Relaxed structures: Mo5Si3

In Mo5Si3, one Si atom in 12 (next to 8 Mo and 2 Si) was replaced by Li, Fe or Cu. All runs used one cell of 32 atoms, in which the atoms and the lattice relaxed.

Mo5Si3 (C2/c), relaxed in r2SCAN+rVV10:
{"group": "C2/c", "cell": {"a": 10.791, "b": 9.623, "c": 4.885, "beta": 116.9}, "sites": [["Mo", "4e", 0, 0.5, 0.75], ["Mo", "8f", 0.0768, 0.2239, 0.577], ["Mo", "8f", 0.224, 0.0768, 0.2241], ["Si", "4e", 0, 0.0001, 0.25], ["Si", "8f", 0.1673, 0.3327, 0.1673]]}

Mo5Si3 (C2/c), relaxed in HISS:
{"group": "C2/c", "cell": {"a": 10.72, "b": 9.556, "c": 4.86, "beta": 116.94}, "sites": [["Mo", "4e", 0, 0.4999, 0.75], ["Mo", "8f", 0.0773, 0.2243, 0.5778], ["Mo", "8f", 0.2243, 0.0772, 0.2245], ["Si", "4e", 0, 0.0001, 0.25], ["Si", "8f", 0.1669, 0.333, 0.1672]]}

Li substituting for Si (next to 8 Mo and 2 Si) in Mo5Si3 (C2/c), 1 in 12, relaxed in r2SCAN:
32
Lattice="-4.8211 4.8217 2.4425 4.8211 4.8217 2.4425 0 -0.0006 -9.7689" pbc="T T T"
Si 0 0.006 -8.482
Mo 0.742 2.183 -7.335
Si -1.607 3.193 -7.31
Mo 2.663 4.08 -7.325
Mo 0 4.826 -6.106
Mo -0.733 2.183 -4.873
Si 1.625 3.2 -4.888
Mo -2.642 4.081 -4.898
Mo 2.632 5.561 -4.893
Si -1.627 6.429 -4.867
Mo 0.741 7.482 -4.886
Mo 0.007 4.821 -3.663
Li 4.818 4.821 -3.663
Si -1.627 3.214 -2.459
Mo -0.733 7.459 -2.453
Mo 0.741 2.16 -2.44
Mo 2.632 4.082 -2.434
Mo -2.642 5.562 -2.428
Si 1.625 6.443 -2.439
Mo 0 4.816 -1.22
Mo -0.748 2.163 -0.002
Si 1.61 3.21 0.005
Mo -2.656 4.077 0.006
Mo 2.663 5.563 -0.001
Si -1.607 6.45 -0.016
Mo 0.742 7.46 0.009
Si -4.82 4.822 1.221
Mo -0.007 4.822 1.221
Si 0 9.637 1.155
Mo -2.656 5.566 2.437
Si 1.61 6.433 2.438
Mo -0.748 7.48 2.445

Li substituting for Si (next to 8 Mo and 2 Si) in Mo5Si3 (C2/c), 1 in 12, relaxed in PBEsol:
32
Lattice="-4.8014 4.802 2.4295 4.8014 4.802 2.4295 0 -0.0003 -9.7176" pbc="T T T"
Si 0 0.006 -8.431
Mo 0.736 2.177 -7.295
Si -1.605 3.179 -7.272
Mo 2.651 4.067 -7.285
Mo 0 4.808 -6.074
Mo -0.727 2.176 -4.851
Si 1.621 3.184 -4.862
Mo -2.629 4.068 -4.87
Mo 2.62 5.536 -4.864
Mo 0.734 7.45 -4.86
Si -1.622 6.407 -4.842
Mo 0.007 4.802 -3.644
Li 4.799 4.802 -3.644
Mo 0.734 2.153 -2.428
Si -1.622 3.197 -2.446
Mo 2.62 4.068 -2.424
Mo -2.629 5.536 -2.418
Si 1.621 6.42 -2.426
Mo -0.727 7.427 -2.437
Mo 0 4.796 -1.214
Mo -0.741 2.156 -0.001
Si 1.607 3.194 0.005
Mo -2.643 4.064 0.005
Mo 2.651 5.537 -0.002
Si -1.605 6.425 -0.016
Mo 0.736 7.427 0.007
Si 0 9.598 1.143
Si -4.8 4.802 1.215
Mo -0.008 4.802 1.215
Mo -2.643 5.54 2.425
Si 1.607 6.41 2.425
Mo -0.741 7.448 2.43

Li substituting for Si (next to 8 Mo and 2 Si) in Mo5Si3 (C2/c), 1 in 12, relaxed in r2SCAN+rVV10:
32
Lattice="-4.8124 4.8131 2.4366 4.8124 4.8131 2.4366 0 -0.0006 -9.7454" pbc="T T T"
Si 0 0.006 -8.461
Mo 0.74 2.178 -7.317
Si -1.605 3.187 -7.291
Mo 2.658 4.073 -7.308
Mo 0 4.818 -6.091
Mo -0.731 2.178 -4.862
Si 1.622 3.193 -4.876
Mo -2.638 4.074 -4.886
Mo 2.629 5.55 -4.88
Si -1.624 6.418 -4.854
Mo 0.739 7.469 -4.875
Mo 0.008 4.813 -3.654
Li 4.81 4.813 -3.654
Si -1.624 3.207 -2.454
Mo 0.739 2.156 -2.433
Mo 2.629 4.075 -2.429
Mo -2.638 5.551 -2.423
Si 1.622 6.432 -2.433
Mo -0.731 7.447 -2.446
Si 0.001 0 -1.218
Mo 0 4.807 -1.217
Mo -0.747 2.159 -0.002
Si 1.608 3.204 0.005
Mo -2.651 4.07 0.007
Mo 2.658 5.553 -0.001
Si -1.605 6.438 -0.018
Mo 0.74 7.448 0.009
Mo -0.008 4.813 1.218
Si 0 9.62 1.152
Mo -2.651 5.556 2.43
Si 1.608 6.422 2.432
Mo -0.747 7.467 2.439

Li substituting for Si (next to 8 Mo and 2 Si) in Mo5Si3 (C2/c), 1 in 12, relaxed in HSE06:
32
Lattice="-4.8008 4.8007 2.4304 4.8008 4.8007 2.4304 0 -0.0013 -9.7189" pbc="T T T"
Si 0.001 0.007 -8.429
Mo 0.742 2.181 -7.298
Si -1.598 3.177 -7.271
Mo 2.644 4.058 -7.288
Mo -0.001 4.804 -6.074
Si 1.618 3.184 -4.862
Mo -2.623 4.058 -4.874
Mo 2.611 5.54 -4.868
Mo 0.743 7.44 -4.861
Mo -0.733 2.181 -4.845
Si -1.622 6.399 -4.841
Mo 0.007 4.8 -3.644
Li 4.797 4.8 -3.644
Mo 0.743 2.16 -2.427
Si -1.622 3.2 -2.447
Mo 2.611 4.06 -2.42
Mo -2.623 5.541 -2.414
Si 1.618 6.415 -2.426
Mo -0.733 7.418 -2.443
Mo -0.001 4.796 -1.213
Mo -0.75 2.164 -0.004
Si 1.603 3.197 0.005
Mo -2.635 4.055 0.007
Mo 2.644 5.542 0
Si -1.598 6.423 -0.017
Mo 0.742 7.419 0.01
Si 0.001 9.593 1.141
Si -4.799 4.801 1.216
Mo -0.007 4.801 1.216
Mo -2.635 5.546 2.424
Si 1.603 6.404 2.426
Mo -0.75 7.437 2.435

Li substituting for Si (next to 8 Mo and 2 Si) in Mo5Si3 (C2/c), 1 in 12, relaxed in HISS:
32
Lattice="-4.7839 4.7835 2.4221 4.7839 4.7835 2.4221 0 -0.0011 -9.6862" pbc="T T T"
Si 0.001 0.007 -8.402
Mo 0.741 2.172 -7.277
Mo 2.637 4.042 -7.265
Si -1.589 3.167 -7.242
Li 0 -0.001 -6.054
Mo 0 4.79 -6.054
Mo -2.614 4.039 -4.862
Mo 2.606 5.521 -4.852
Mo -0.734 2.171 -4.828
Si 1.609 3.177 -4.848
Si -1.615 6.373 -4.82
Mo 0.741 7.415 -4.845
Mo 0.009 4.783 -3.632
Mo 0.741 2.15 -2.418
Si -1.615 3.193 -2.443
Mo 2.606 4.045 -2.412
Mo -2.614 5.526 -2.402
Si 1.609 6.389 -2.415
Mo -0.734 7.395 -2.436
Mo 0 4.776 -1.209
Mo -0.749 2.155 -0.005
Si 1.595 3.188 0.007
Mo -2.628 4.04 0.007
Mo 2.637 5.524 0.001
Si -1.589 6.399 -0.021
Mo 0.741 7.394 0.014
Si 0.001 9.559 1.138
Si -4.782 4.783 1.211
Mo -0.011 4.783 1.211
Mo -2.628 5.527 2.416
Si 1.595 6.379 2.416
Mo -0.749 7.412 2.427

Fe substituting for Si (next to 8 Mo and 2 Si) in Mo5Si3 (C2/c), 1 in 12, relaxed in r2SCAN:
32
Lattice="-4.8264 4.8284 2.4322 4.8264 4.8284 2.4322 0 0.002 -9.7329" pbc="T T T"
Si 0.001 0.005 -8.427
Mo 0.724 2.186 -7.278
Si -1.629 3.212 -7.283
Mo 2.684 4.108 -7.288
Mo -0.001 4.845 -6.083
Mo -0.712 2.17 -4.904
Si 1.631 3.199 -4.871
Si -1.623 6.463 -4.854
Mo 0.722 7.517 -4.861
Mo -2.659 4.117 -4.834
Mo 2.648 5.554 -4.839
Mo -0.001 4.83 -3.651
Fe 4.823 4.83 -3.651
Mo 2.648 4.105 -2.463
Mo -2.659 5.543 -2.467
Mo 0.722 2.143 -2.44
Si -1.623 3.196 -2.448
Si 1.631 6.46 -2.431
Mo -0.712 7.489 -2.397
Mo -0.001 4.815 -1.218
Mo -0.736 2.157 0.016
Si 1.62 3.21 0.004
Mo -2.67 4.091 -0.013
Mo 2.684 5.551 -0.014
Si -1.629 6.448 -0.018
Mo 0.724 7.474 -0.024
Si 0.001 9.655 1.125
Si -4.821 4.829 1.216
Mo -0.003 4.829 1.216
Mo -2.67 5.566 2.444
Si 1.62 6.447 2.427
Mo -0.736 7.5 2.415

Fe substituting for Si (next to 8 Mo and 2 Si) in Mo5Si3 (C2/c), 1 in 12, relaxed in PBEsol:
32
Lattice="-4.8063 4.8083 2.4214 4.8063 4.8083 2.4214 0 0.0016 -9.6889" pbc="T T T"
Si 0 0.005 -8.389
Si -1.624 3.195 -7.253
Mo 2.67 4.092 -7.255
Mo 0.721 2.178 -7.244
Mo 0 4.822 -6.056
Mo -0.709 2.163 -4.882
Si 1.626 3.184 -4.848
Mo -2.646 4.099 -4.812
Mo 2.635 5.53 -4.815
Si -1.619 6.437 -4.834
Mo 0.717 7.482 -4.839
Mo -0.001 4.809 -3.634
Fe 4.803 4.809 -3.634
Mo 2.635 4.088 -2.453
Mo -2.646 5.519 -2.456
Mo 0.717 2.137 -2.429
Si -1.619 3.182 -2.434
Si 1.626 6.435 -2.42
Mo -0.709 7.456 -2.386
Mo 0 4.797 -1.212
Mo -0.73 2.152 0.016
Si 1.616 3.194 0.004
Mo -2.656 4.077 -0.013
Mo 2.67 5.527 -0.014
Si -1.624 6.423 -0.016
Mo 0.721 7.441 -0.024
Si 0 9.614 1.121
Si -4.802 4.809 1.21
Mo -0.003 4.809 1.21
Mo -2.656 5.54 2.433
Si 1.616 6.423 2.417
Mo -0.73 7.465 2.405

Fe substituting for Si (next to 8 Mo and 2 Si) in Mo5Si3 (C2/c), 1 in 12, relaxed in r2SCAN+rVV10:
32
Lattice="-4.818 4.8201 2.427 4.818 4.8201 2.427 0 0.0016 -9.7111" pbc="T T T"
Si 0.001 0.004 -8.409
Mo 0.723 2.181 -7.261
Si -1.627 3.205 -7.267
Mo 2.679 4.1 -7.272
Mo -0.001 4.836 -6.069
Mo -0.711 2.166 -4.893
Si 1.629 3.193 -4.86
Mo 0.721 7.503 -4.851
Mo -2.654 4.109 -4.823
Mo 2.644 5.545 -4.828
Si -1.621 6.452 -4.843
Mo -0.001 4.821 -3.642
Fe 4.814 4.821 -3.642
Mo 2.644 4.098 -2.457
Mo -2.654 5.533 -2.462
Mo 0.721 2.139 -2.434
Si -1.621 3.19 -2.442
Si 1.629 6.449 -2.425
Mo -0.711 7.476 -2.392
Mo -0.001 4.807 -1.215
Mo -0.734 2.154 0.017
Si 1.618 3.204 0.005
Mo -2.665 4.084 -0.013
Mo 2.679 5.542 -0.013
Si -1.627 6.437 -0.018
Mo 0.723 7.461 -0.023
Si 0.001 9.638 1.124
Si -4.813 4.82 1.213
Mo -0.003 4.82 1.213
Mo -2.665 5.557 2.439
Si 1.618 6.437 2.422
Mo -0.734 7.487 2.41

Fe substituting for Si (next to 8 Mo and 2 Si) in Mo5Si3 (C2/c), 1 in 12, relaxed in HSE06:
32
Lattice="-4.8067 4.8072 2.4167 4.8067 4.8072 2.4167 0 0.0047 -9.6763" pbc="T T T"
Si 0 0.011 -8.353
Mo 0.717 2.192 -7.234
Si -1.63 3.2 -7.235
Mo 2.67 4.096 -7.246
Fe -0.001 0.003 -6.048
Mo -0.002 4.829 -6.048
Mo -0.7 2.169 -4.881
Si 1.632 3.18 -4.845
Mo -2.64 4.109 -4.803
Mo 2.627 5.526 -4.807
Si -1.618 6.445 -4.823
Mo 0.717 7.485 -4.833
Mo 0 4.81 -3.631
Mo 2.627 4.094 -2.455
Mo -2.64 5.512 -2.459
Mo 0.717 2.135 -2.429
Si -1.618 3.175 -2.439
Si 1.632 6.44 -2.417
Mo -0.7 7.451 -2.381
Mo -0.002 4.791 -1.214
Mo -0.735 2.156 0.017
Si 1.614 3.197 0.004
Mo -2.652 4.068 -0.014
Mo 2.67 5.524 -0.016
Si -1.63 6.42 -0.027
Mo 0.717 7.429 -0.028
Si 0 9.61 1.091
Si -4.799 4.808 1.207
Mo -0.005 4.808 1.207
Mo -2.652 5.548 2.429
Si 1.614 6.418 2.411
Mo -0.735 7.459 2.397

Fe substituting for Si (next to 8 Mo and 2 Si) in Mo5Si3 (C2/c), 1 in 12, relaxed in HISS:
32
Lattice="-4.791 4.7899 2.406 4.791 4.7899 2.406 0 0.0055 -9.6349" pbc="T T T"
Si 0 0.012 -8.31
Mo 0.715 2.184 -7.203
Si -1.623 3.192 -7.205
Mo 2.664 4.081 -7.217
Mo -0.002 4.812 -6.022
Mo -0.698 2.161 -4.859
Si 1.626 3.171 -4.824
Mo -2.633 4.095 -4.784
Mo 2.619 5.509 -4.788
Si -1.611 6.423 -4.803
Mo 0.718 7.462 -4.811
Fe -4.79 4.793 -3.616
Mo -0.001 4.793 -3.616
Mo 0.718 2.124 -2.42
Si -1.611 3.164 -2.428
Mo 2.619 4.078 -2.444
Mo -2.633 5.492 -2.448
Si 1.626 6.416 -2.407
Mo -0.698 7.426 -2.372
Mo -0.002 4.775 -1.209
Mo -0.735 2.147 0.016
Si 1.606 3.189 0.004
Mo -2.647 4.048 -0.014
Mo 2.664 5.506 -0.015
Si -1.623 6.395 -0.027
Mo 0.715 7.403 -0.028
Si 0 9.575 1.079
Si -4.782 4.791 1.202
Mo -0.006 4.791 1.202
Mo -2.647 5.533 2.417
Si 1.606 6.392 2.4
Mo -0.735 7.435 2.387

Cu substituting for Si (next to 8 Mo and 2 Si) in Mo5Si3 (C2/c), 1 in 12, relaxed in r2SCAN:
32
Lattice="-4.8307 4.8319 2.4367 4.8307 4.8319 2.4367 0 0.0007 -9.7481" pbc="T T T"
Si -0.001 0.01 -8.462
Mo 0.738 2.21 -7.313
Si -1.62 3.209 -7.295
Mo 2.674 4.093 -7.305
Mo 0.001 4.844 -6.093
Mo -0.731 2.205 -4.874
Si 1.631 3.201 -4.881
Mo -2.632 4.098 -4.879
Mo 2.616 5.573 -4.874
Si -1.624 6.456 -4.858
Mo 0.741 7.507 -4.874
Mo 0.009 4.832 -3.656
Cu 4.825 4.832 -3.656
Si -1.624 3.209 -2.454
Mo 0.741 2.158 -2.438
Mo 2.616 4.092 -2.438
Mo -2.632 5.567 -2.433
Si 1.631 6.463 -2.431
Mo -0.731 7.46 -2.438
Mo 0.001 4.82 -1.219
Mo -0.746 2.165 0.005
Si 1.616 3.216 0.009
Mo -2.662 4.088 -0.002
Mo 2.674 5.572 -0.007
Si -1.62 6.456 -0.016
Mo 0.738 7.455 0.002
Si -4.829 4.832 1.218
Mo -0.009 4.832 1.218
Si -0.001 9.655 1.151
Mo -2.662 5.576 2.438
Si 1.616 6.448 2.428
Mo -0.746 7.499 2.431

Cu substituting for Si (next to 8 Mo and 2 Si) in Mo5Si3 (C2/c), 1 in 12, relaxed in PBEsol:
32
Lattice="-4.8109 4.8122 2.4252 4.8109 4.8122 2.4252 0 0.0004 -9.7015" pbc="T T T"
Si -0.001 0.01 -8.42
Mo 0.733 2.203 -7.278
Si -1.617 3.192 -7.261
Mo 2.661 4.079 -7.269
Mo 0 4.824 -6.064
Mo -0.725 2.197 -4.852
Si 1.627 3.185 -4.857
Mo -2.619 4.084 -4.854
Mo 2.604 5.547 -4.85
Si -1.62 6.432 -4.835
Mo 0.734 7.474 -4.85
Mo 0.009 4.812 -3.638
Cu 4.806 4.812 -3.638
Mo 0.734 2.151 -2.427
Si -1.62 3.193 -2.441
Mo 2.604 4.078 -2.427
Mo -2.619 5.541 -2.422
Si 1.627 6.44 -2.419
Mo -0.725 7.428 -2.425
Mo 0 4.801 -1.213
Mo -0.739 2.159 0.006
Si 1.613 3.2 0.008
Mo -2.649 4.075 -0.002
Mo 2.661 5.546 -0.008
Si -1.617 6.433 -0.015
Mo 0.733 7.422 0.001
Si -0.001 9.615 1.143
Si -4.809 4.812 1.212
Mo -0.009 4.812 1.212
Mo -2.649 5.55 2.427
Si 1.613 6.425 2.417
Mo -0.739 7.466 2.419

Cu substituting for Si (next to 8 Mo and 2 Si) in Mo5Si3 (C2/c), 1 in 12, relaxed in r2SCAN+rVV10:
32
Lattice="-4.8219 4.8232 2.4312 4.8219 4.8232 2.4312 0 0.0005 -9.7259" pbc="T T T"
Si -0.001 0.009 -8.444
Mo 0.737 2.205 -7.296
Si -1.618 3.202 -7.278
Mo 2.669 4.086 -7.288
Mo 0.001 4.835 -6.079
Mo -0.729 2.199 -4.863
Si 1.628 3.195 -4.87
Mo -2.628 4.091 -4.867
Mo 2.613 5.562 -4.862
Mo 0.739 7.494 -4.863
Si -1.622 6.445 -4.846
Mo 0.009 4.824 -3.647
Cu 4.817 4.824 -3.647
Mo 0.739 2.154 -2.432
Si -1.622 3.202 -2.449
Mo 2.613 4.085 -2.433
Mo -2.628 5.556 -2.428
Si 1.628 6.452 -2.425
Mo -0.729 7.448 -2.432
Mo 0.001 4.812 -1.216
Mo -0.744 2.161 0.005
Si 1.614 3.21 0.009
Mo -2.657 4.081 -0.002
Mo 2.669 5.561 -0.007
Si -1.618 6.445 -0.017
Mo 0.737 7.443 0.001
Si -0.001 9.638 1.149
Si -4.82 4.823 1.215
Mo -0.009 4.823 1.215
Mo -2.657 5.566 2.433
Si 1.614 6.437 2.422
Mo -0.744 7.485 2.426

Cu substituting for Si (next to 8 Mo and 2 Si) in Mo5Si3 (C2/c), 1 in 12, relaxed in HSE06:
32
Lattice="-4.8108 4.8116 2.4259 4.8108 4.8116 2.4259 0 0.0007 -9.7051" pbc="T T T"
Si -0.001 0.011 -8.421
Mo 0.738 2.211 -7.284
Si -1.609 3.197 -7.263
Mo 2.655 4.073 -7.273
Mo 0.001 4.825 -6.065
Si 1.624 3.187 -4.861
Mo -2.611 4.077 -4.861
Mo 2.592 5.556 -4.855
Mo 0.745 7.466 -4.854
Mo -0.733 2.208 -4.848
Si -1.619 6.428 -4.836
Mo 0.009 4.812 -3.64
Cu 4.803 4.812 -3.64
Mo 0.745 2.158 -2.426
Si -1.619 3.196 -2.444
Mo 2.592 4.068 -2.425
Mo -2.611 5.547 -2.418
Si 1.624 6.437 -2.419
Mo -0.733 7.416 -2.432
Mo 0.001 4.8 -1.214
Mo -0.747 2.165 0.002
Si 1.609 3.204 0.011
Mo -2.642 4.066 -0.002
Mo 2.655 5.552 -0.006
Si -1.609 6.427 -0.017
Mo 0.738 7.413 0.005
Si -0.001 9.613 1.141
Si -4.807 4.812 1.213
Mo -0.009 4.812 1.213
Mo -2.642 5.558 2.427
Si 1.609 6.419 2.415
Mo -0.747 7.458 2.423

Cu substituting for Si (next to 8 Mo and 2 Si) in Mo5Si3 (C2/c), 1 in 12, relaxed in HISS:
32
Lattice="-4.7927 4.7944 2.4171 4.7927 4.7944 2.4171 0 0.0008 -9.6701" pbc="T T T"
Si -0.001 0.01 -8.389
Mo 0.736 2.2 -7.257
Si -1.599 3.19 -7.24
Mo 2.647 4.058 -7.246
Mo 0.002 4.807 -6.043
Mo -0.734 2.198 -4.832
Si 1.614 3.179 -4.843
Mo -2.602 4.06 -4.843
Mo 2.584 5.541 -4.836
Si -1.612 6.404 -4.821
Mo 0.746 7.439 -4.835
Mo 0.005 4.795 -3.627
Cu 4.786 4.795 -3.627
Mo 0.746 2.15 -2.418
Si -1.612 3.185 -2.432
Mo 2.584 4.049 -2.417
Mo -2.602 5.53 -2.41
Si 1.614 6.41 -2.411
Mo -0.734 7.392 -2.422
Mo 0.002 4.782 -1.21
Mo -0.745 2.155 0.003
Si 1.601 3.195 0.01
Mo -2.635 4.05 -0.003
Mo 2.647 5.532 -0.007
Si -1.599 6.399 -0.013
Mo 0.736 7.389 0.004
Si -0.001 9.58 1.135
Si -4.789 4.794 1.208
Mo -0.006 4.794 1.208
Mo -2.635 5.539 2.42
Si 1.601 6.394 2.407
Mo -0.745 7.434 2.414
